Relaxed structures: TiC

In TiC, one C atom in 27 was replaced by F, Ge or Se. All runs used one cell of 54 atoms, in which the atoms and the lattice relaxed.

F substituting for C in TiC (Fm-3m), 1 in 27, relaxed in r2SCAN:
{"group": "Fm-3m", "cell": {"a": 13.005}, "sites": [["C", "24e", 0, 0, 0.1671], ["C", "32f", 0.1666, 0.1666, 0.1666], ["C", "48i", 0, 0.1658, 0.3342], ["F", "4b", 0, 0, 0.5], ["Ti", "4a", 0, 0, 0], ["Ti", "24e", 0, 0, 0.3233], ["Ti", "32f", 0.1665, 0.1665, 0.3335], ["Ti", "48h", 0, 0.1667, 0.1667]]}

F substituting for C in TiC (Fm-3m), 1 in 27, relaxed in PBEsol:
{"group": "Fm-3m", "cell": {"a": 12.903}, "sites": [["C", "24e", 0, 0, 0.1668], ["C", "32f", 0.1666, 0.1666, 0.1666], ["C", "48i", 0, 0.1658, 0.3342], ["F", "4b", 0, 0, 0.5], ["Ti", "4a", 0, 0, 0], ["Ti", "24e", 0, 0, 0.3239], ["Ti", "32f", 0.1665, 0.1665, 0.3335], ["Ti", "48h", 0, 0.1666, 0.1666]]}

F substituting for C in TiC (Fm-3m), 1 in 27, relaxed in r2SCAN+SOC:
{"group": "Fm-3m", "cell": {"a": 13.005}, "sites": [["C", "24e", 0, 0, 0.1671], ["C", "32f", 0.1666, 0.1666, 0.1666], ["C", "48i", 0, 0.1658, 0.3342], ["F", "4b", 0, 0, 0.5], ["Ti", "4a", 0, 0, 0], ["Ti", "24e", 0, 0, 0.3233], ["Ti", "32f", 0.1665, 0.1665, 0.3335], ["Ti", "48h", 0, 0.1667, 0.1667]]}

Ge substituting for C in TiC (Fm-3m), 1 in 27, relaxed in r2SCAN:
{"group": "Fm-3m", "cell": {"a": 13.083}, "sites": [["C", "24e", 0, 0, 0.1644], ["C", "32f", 0.167, 0.167, 0.167], ["C", "48i", 0, 0.1678, 0.3322], ["Ge", "4b", 0, 0, 0.5], ["Ti", "4a", 0, 0, 0], ["Ti", "24e", 0, 0, 0.3199], ["Ti", "32f", 0.167, 0.167, 0.333], ["Ti", "48h", 0, 0.1674, 0.1674]]}

Ge substituting for C in TiC (Fm-3m), 1 in 27, relaxed in PBEsol:
{"group": "Fm-3m", "cell": {"a": 12.977}, "sites": [["C", "24e", 0, 0, 0.1641], ["C", "32f", 0.167, 0.167, 0.167], ["C", "48i", 0, 0.1676, 0.3324], ["Ge", "4b", 0, 0, 0.5], ["Ti", "4a", 0, 0, 0], ["Ti", "24e", 0, 0, 0.3196], ["Ti", "32f", 0.1669, 0.1669, 0.3331], ["Ti", "48h", 0, 0.1672, 0.1672]]}

Ge substituting for C in TiC (Fm-3m), 1 in 27, relaxed in r2SCAN+SOC:
{"group": "Fm-3m", "cell": {"a": 13.083}, "sites": [["C", "24e", 0, 0, 0.1644], ["C", "32f", 0.167, 0.167, 0.167], ["C", "48i", 0, 0.1678, 0.3322], ["Ge", "4b", 0, 0, 0.5], ["Ti", "4a", 0, 0, 0], ["Ti", "24e", 0, 0, 0.32], ["Ti", "32f", 0.167, 0.167, 0.333], ["Ti", "48h", 0, 0.1674, 0.1674]]}

Se substituting for C in TiC (Fm-3m), 1 in 27, relaxed in r2SCAN:
{"group": "Fm-3m", "cell": {"a": 13.091}, "sites": [["C", "24e", 0, 0, 0.1641], ["C", "32f", 0.1669, 0.1669, 0.1669], ["C", "48i", 0, 0.1677, 0.3323], ["Se", "4b", 0, 0, 0.5], ["Ti", "4a", 0, 0, 0], ["Ti", "24e", 0, 0, 0.319], ["Ti", "32f", 0.1672, 0.1672, 0.3328], ["Ti", "48h", 0, 0.1672, 0.1672]]}

Se substituting for C in TiC (Fm-3m), 1 in 27, relaxed in PBEsol:
{"group": "Fm-3m", "cell": {"a": 12.986}, "sites": [["C", "24e", 0, 0, 0.1637], ["C", "32f", 0.1668, 0.1668, 0.1668], ["C", "48i", 0, 0.1675, 0.3325], ["Se", "4b", 0, 0, 0.5], ["Ti", "4a", 0, 0, 0], ["Ti", "24e", 0, 0, 0.3193], ["Ti", "32f", 0.1671, 0.1671, 0.3329], ["Ti", "48h", 0, 0.167, 0.167]]}

Se substituting for C in TiC (Fm-3m), 1 in 27, relaxed in r2SCAN+SOC:
{"group": "Fm-3m", "cell": {"a": 13.091}, "sites": [["C", "24e", 0, 0, 0.1641], ["C", "32f", 0.1669, 0.1669, 0.1669], ["C", "48i", 0, 0.1677, 0.3323], ["Se", "4b", 0, 0, 0.5], ["Ti", "4a", 0, 0, 0], ["Ti", "24e", 0, 0, 0.3191], ["Ti", "32f", 0.1672, 0.1672, 0.3328], ["Ti", "48h", 0, 0.1672, 0.1672]]}
